Relaxed structures: Ca3Pt2In3

Films of Ca3Pt2In3 with (10-10) faces were cut to different thicknesses. Each has the bulk's composition, and bare surfaces. Indices refer to the conventional cell of the ordered crystal (P-62m). The in-plane lattice was held at the bulk's, and all atoms relaxed.

Ca3Pt2In3 (P-62m), relaxed in PBEsol:
{"group": "P-62m", "cell": {"a": 7.355, "c": 4.061}, "sites": [["Ca", "3f", 0, 0.5919, 0], ["In", "3g", 0, 0.248, 0.5], ["Pt", "2d", "1/3", "2/3", 0.5]]}

Ca3Pt2In3 (P-62m), relaxed in r2SCAN+SOC:
{"group": "P-62m", "cell": {"a": 7.392, "c": 4.138}, "sites": [["Ca", "3f", 0, 0.5935, 0], ["In", "3g", 0, 0.251, 0.5], ["Pt", "2d", "1/3", "2/3", 0.5]]}

The (10-10) surface of Ca3Pt2In3 (P-62m), 6.4 Å film, relaxed in r2SCAN:
8
Lattice="7.4106 0 0 0 4.122 0 0 0 18.1994" pbc="T T F"
Ca 5.681 0 6.617
In 2.463 2.061 6.728
Pt 7.29 2.061 7.711
Ca 1.4 0 9.1
In 4.785 2.061 9.1
Pt 7.29 2.061 10.488
In 2.463 2.061 11.472
Ca 5.681 0 11.582

The (10-10) surface of Ca3Pt2In3 (P-62m), 6.4 Å film, relaxed in PBEsol:
8
Lattice="7.3553 0 0 0 4.0603 0 0 0 18.1994" pbc="T T F"
Ca 5.652 0 6.611
In 2.437 2.03 6.733
Pt 7.229 2.03 7.725
Ca 1.4 0 9.1
In 4.74 2.03 9.1
Pt 7.229 2.03 10.474
In 2.437 2.03 11.467
Ca 5.652 0 11.589

The (10-10) surface of Ca3Pt2In3 (P-62m), 6.4 Å film, relaxed in r2SCAN+SOC:
8
Lattice="7.3926 0 0 0 4.1376 0 0 0 18.1994" pbc="T T F"
Ca 5.683 0 6.63
In 2.436 2.069 6.724
Pt 7.273 2.069 7.738
Ca 1.427 0 9.1
In 4.752 2.069 9.1
Pt 7.273 2.069 10.462
In 2.436 2.069 11.476
Ca 5.683 0 11.569

The (10-10) surface of Ca3Pt2In3 (P-62m), 12.7 Å film, relaxed in r2SCAN:
16
Lattice="7.4106 0 0 0 4.122 0 0 0 24.5694" pbc="T T F"
Ca 5.462 0 6.483
In 2.601 2.061 6.781
Pt 7.353 2.061 7.262
Ca 0.758 0 9.062
In 5.4 2.061 9.116
In 2.798 2.061 10.696
Pt 0.039 2.061 11.19
Ca 5.23 0 11.697
Ca 1.525 0 12.873
Pt 3.745 2.061 13.38
In 6.504 2.061 13.873
Ca 4.464 0 15.508
In 1.695 2.061 15.454
Pt 3.648 2.061 17.308
In 6.306 2.061 17.789
Ca 1.757 0 18.087

The (10-10) surface of Ca3Pt2In3 (P-62m), 12.7 Å film, relaxed in PBEsol:
16
Lattice="7.3553 0 0 0 4.0603 0 0 0 24.5694" pbc="T T F"
Ca 5.476 0 6.496
In 2.682 2.03 7.069
Pt 7.338 2.03 7.282
Ca 0.698 0 9.119
In 5.345 2.03 9.107
In 2.738 2.03 10.684
Pt 7.343 2.03 11.22
Ca 5.156 0 11.694
Ca 1.479 0 12.875
Pt 3.666 2.03 13.35
In 6.415 2.03 13.885
Ca 4.376 0 15.45
In 1.667 2.03 15.463
Pt 3.66 2.03 17.287
In 6.36 2.03 17.5
Ca 1.799 0 18.074

The (10-10) surface of Ca3Pt2In3 (P-62m), 12.7 Å film, relaxed in r2SCAN+SOC:
16
Lattice="7.3926 0 0 0 4.1376 0 0 0 24.5694" pbc="T T F"
Ca 5.437 0 6.482
In 2.544 2.069 6.686
Pt 7.316 2.069 7.272
Ca 0.785 0 9.051
In 5.391 2.069 9.133
In 2.808 2.069 10.722
Pt 0.058 2.069 11.169
Ca 5.231 0 11.701
Ca 1.535 0 12.869
Pt 3.754 2.069 13.401
In 6.505 2.069 13.847
In 1.695 2.069 15.436
Ca 4.481 0 15.519
Pt 3.62 2.069 17.297
In 6.24 2.069 17.883
Ca 1.74 0 18.087

The (10-10) surface of Ca3Pt2In3 (P-62m), 19.1 Å film, relaxed in r2SCAN:
24
Lattice="7.4106 0 0 0 4.122 0 0 0 30.9394" pbc="T T F"
Ca 5.483 0 6.431
In 2.638 2.061 6.876
Pt 7.358 2.061 7.22
Ca 0.738 0 9.035
In 5.385 2.061 9.061
In 2.781 2.061 10.653
Pt 0.012 2.061 11.118
Ca 5.214 0 11.655
Ca 1.519 0 12.848
Pt 3.736 2.061 13.336
In 6.494 2.061 13.811
Ca 4.391 0 15.47
In 1.817 2.061 15.47
In 6.494 2.061 17.128
Pt 3.736 2.061 17.603
Ca 1.519 0 18.092
Ca 5.214 0 19.285
Pt 0.012 2.061 19.821
In 2.781 2.061 20.286
Ca 0.738 0 21.904
In 5.385 2.061 21.878
Pt 7.358 2.061 23.719
In 2.638 2.061 24.063
Ca 5.483 0 24.508

The (10-10) surface of Ca3Pt2In3 (P-62m), 19.1 Å film, relaxed in PBEsol:
24
Lattice="7.3553 0 0 0 4.0603 0 0 0 30.9394" pbc="T T F"
Ca 5.497 0 6.488
In 2.708 2.03 7.151
Pt 7.351 2.03 7.271
Ca 0.696 0 9.119
In 5.349 2.03 9.089
In 2.74 2.03 10.682
Pt 7.334 2.03 11.177
Ca 5.156 0 11.687
Ca 1.49 0 12.871
Pt 3.688 2.03 13.343
In 6.428 2.03 13.858
Ca 4.321 0 15.47
In 1.778 2.03 15.47
In 6.428 2.03 17.082
Pt 3.688 2.03 17.596
Ca 1.49 0 18.068
Ca 5.156 0 19.253
Pt 7.334 2.03 19.762
In 2.74 2.03 20.258
Ca 0.696 0 21.82
In 5.349 2.03 21.85
Pt 7.351 2.03 23.669
In 2.708 2.03 23.788
Ca 5.497 0 24.452

The (10-10) surface of Ca3Pt2In3 (P-62m), 19.1 Å film, relaxed in r2SCAN+SOC:
24
Lattice="7.3926 0 0 0 4.1376 0 0 0 30.9394" pbc="T T F"
Ca 5.463 0 6.446
In 2.587 2.069 6.798
Pt 7.322 2.069 7.247
Ca 0.758 0 9.038
In 5.371 2.069 9.088
In 2.784 2.069 10.68
Pt 0.027 2.069 11.113
Ca 5.209 0 11.666
Ca 1.517 0 12.855
Pt 3.728 2.069 13.353
In 6.482 2.069 13.799
Ca 4.395 0 15.47
In 1.822 2.069 15.47
In 6.482 2.069 17.14
Pt 3.728 2.069 17.587
Ca 1.517 0 18.084
Ca 5.209 0 19.273
Pt 0.027 2.069 19.827
In 2.784 2.069 20.259
Ca 0.758 0 21.901
In 5.371 2.069 21.852
Pt 7.322 2.069 23.692
In 2.587 2.069 24.141
Ca 5.463 0 24.494
